Relaxed structures: FePd3

Films of FePd3 with (311) faces were cut to different thicknesses. Each has the bulk's composition, and bare surfaces. The in-plane lattice was held at the bulk's, and all atoms relaxed.

The (311) surface of FePd3 (Pm-3m), 3.5 Å film, spin-polarized, relaxed in r2SCAN:
12
Lattice="5.4585 0 0 -2.7293 9.0519 0 0 0 15.3074" pbc="T T F"
Pd 1.378 2.163 6.438
Pd 4.081 2.163 6.438
Pd 2.729 6.45 6.608
Fe 0 6.607 6.914
Pd 0 4.115 7.654
Fe 2.729 4.115 7.654
Pd -1.365 8.64 7.654
Pd 1.365 8.64 7.654
Fe 0 1.622 8.394
Pd 2.729 1.779 8.7
Pd -1.378 6.066 8.869
Pd 1.378 6.066 8.869

The (311) surface of FePd3 (Pm-3m), 3.5 Å film, spin-polarized, relaxed in PBEsol:
12
Lattice="5.4114 0 0 -2.7057 8.9737 0 0 0 15.3074" pbc="T T F"
Pd 1.365 2.141 6.462
Pd 4.046 2.141 6.462
Pd 2.706 6.405 6.607
Fe 0 6.558 6.89
Pd 0 4.079 7.654
Fe 2.706 4.079 7.654
Pd -1.353 8.566 7.654
Pd 1.353 8.566 7.654
Fe 0 1.6 8.418
Pd 2.706 1.753 8.701
Pd -1.365 6.017 8.846
Pd 1.365 6.017 8.846

The (311) surface of FePd3 (Pm-3m), 4.6 Å film, spin-polarized, relaxed in r2SCAN:
16
Lattice="5.4585 0 0 -2.7293 9.0519 0 0 0 16.4611" pbc="T T F"
Pd 2.729 6.19 6.627
Pd 1.374 2.177 6.65
Pd 4.084 2.177 6.65
Fe 0 6.647 6.853
Pd 0 4.348 7.473
Pd -1.372 8.602 7.451
Pd 1.372 8.602 7.451
Fe 2.729 4.009 7.761
Fe 0 1.751 8.7
Pd 2.729 1.412 8.988
Pd -1.372 6.211 9.01
Pd 1.372 6.211 9.01
Fe 0 8.165 9.608
Pd 1.355 3.583 9.811
Pd 4.103 3.583 9.811
Pd 2.729 8.622 9.834

The (311) surface of FePd3 (Pm-3m), 4.6 Å film, spin-polarized, relaxed in PBEsol:
16
Lattice="5.4114 0 0 -2.7057 8.9737 0 0 0 16.4611" pbc="T T F"
Pd 2.706 6.212 6.628
Pd 1.362 2.154 6.684
Pd 4.05 2.154 6.684
Fe 0 6.59 6.828
Pd 0 4.301 7.463
Pd -1.355 8.538 7.48
Pd 1.355 8.538 7.48
Fe 2.706 4.019 7.73
Fe 0 1.692 8.731
Pd 2.706 1.41 8.998
Pd -1.355 6.146 8.981
Pd 1.355 6.146 8.981
Fe 0 8.095 9.633
Pd 1.344 3.557 9.777
Pd 4.067 3.557 9.777
Pd 2.706 8.472 9.834

The (311) surface of FePd3 (Pm-3m), 5.8 Å film, spin-polarized, relaxed in r2SCAN:
20
Lattice="5.4585 0 0 -2.7293 9.0519 0 0 0 17.6148" pbc="T T F"
Pd 2.729 6.312 6.502
Pd 1.351 2.186 6.625
Pd 4.107 2.186 6.625
Fe 0 6.732 6.709
Pd 0 4.36 7.323
Pd -1.386 8.645 7.626
Pd 1.386 8.645 7.626
Fe 2.729 4.078 7.766
Fe 0 1.646 8.807
Pd 2.729 1.646 8.807
Pd -1.365 6.172 8.807
Pd 1.365 6.172 8.807
Fe 0 8.265 9.848
Pd 1.343 3.699 9.989
Pd 4.115 3.699 9.989
Pd 2.729 7.983 10.292
Fe 2.729 5.612 10.906
Pd 1.351 1.105 10.99
Pd 4.107 1.105 10.99
Pd 0 6.031 11.113

The (311) surface of FePd3 (Pm-3m), 5.8 Å film, spin-polarized, relaxed in PBEsol:
20
Lattice="5.4114 0 0 -2.7057 8.9737 0 0 0 17.6148" pbc="T T F"
Pd 2.706 6.307 6.528
Pd 1.339 2.148 6.636
Pd 4.073 2.148 6.636
Fe 0 6.655 6.71
Pd 0 4.29 7.38
Pd -1.371 8.57 7.641
Pd 1.371 8.57 7.641
Fe 2.706 4.047 7.749
Fe 0 1.632 8.807
Pd 2.706 1.632 8.807
Pd -1.353 6.118 8.807
Pd 1.353 6.118 8.807
Fe 0 8.19 9.866
Pd 1.335 3.667 9.974
Pd 4.076 3.667 9.974
Pd 2.706 7.947 10.235
Fe 2.706 5.582 10.904
Pd 1.339 1.115 10.979
Pd 4.073 1.115 10.979
Pd 0 5.93 11.087

The (311) surface of FePd3 (Pm-3m), 6.9 Å film, spin-polarized, relaxed in r2SCAN:
24
Lattice="5.4585 0 0 -2.7293 9.0519 0 0 0 18.7686" pbc="T T F"
Pd 2.729 6.288 6.564
Pd 1.355 2.163 6.704
Pd 4.103 2.163 6.704
Fe 0 6.673 6.737
Pd 0 4.358 7.421
Pd -1.363 8.598 7.483
Pd 1.363 8.598 7.483
Fe 2.729 4.077 7.673
Pd 2.729 1.447 8.904
Fe 0 1.671 8.86
Pd -1.363 6.222 8.93
Pd 1.363 6.222 8.93
Pd 1.363 3.653 9.838
Pd 4.095 3.653 9.838
Fe 0 8.204 9.908
Pd 2.729 8.427 9.865
Fe 2.729 5.798 11.096
Pd 1.363 1.277 11.285
Pd 4.095 1.277 11.285
Pd 0 5.517 11.348
Fe 0 3.202 12.031
Pd -1.355 7.712 12.064
Pd 1.355 7.712 12.064
Pd 2.729 3.586 12.204

The (311) surface of FePd3 (Pm-3m), 6.9 Å film, spin-polarized, relaxed in PBEsol:
24
Lattice="5.4114 0 0 -2.7057 8.9737 0 0 0 18.7686" pbc="T T F"
Pd 2.706 6.299 6.592
Pd 1.342 2.154 6.716
Pd 4.069 2.154 6.716
Fe 0 6.612 6.747
Pd 0 4.307 7.46
Pd -1.349 8.547 7.517
Pd 1.349 8.547 7.517
Fe 2.706 4.074 7.67
Pd 2.706 1.47 8.901
Fe 0 1.635 8.859
Pd -1.352 6.164 8.927
Pd 1.352 6.164 8.927
Pd 1.352 3.625 9.842
Pd 4.06 3.625 9.842
Fe 0 8.154 9.91
Pd 2.706 8.32 9.868
Fe 2.706 5.716 11.099
Pd 1.349 1.242 11.251
Pd 4.062 1.242 11.251
Pd 0 5.483 11.308
Fe 0 3.177 12.022
Pd -1.342 7.635 12.053
Pd 1.342 7.635 12.053
Pd 2.706 3.49 12.177
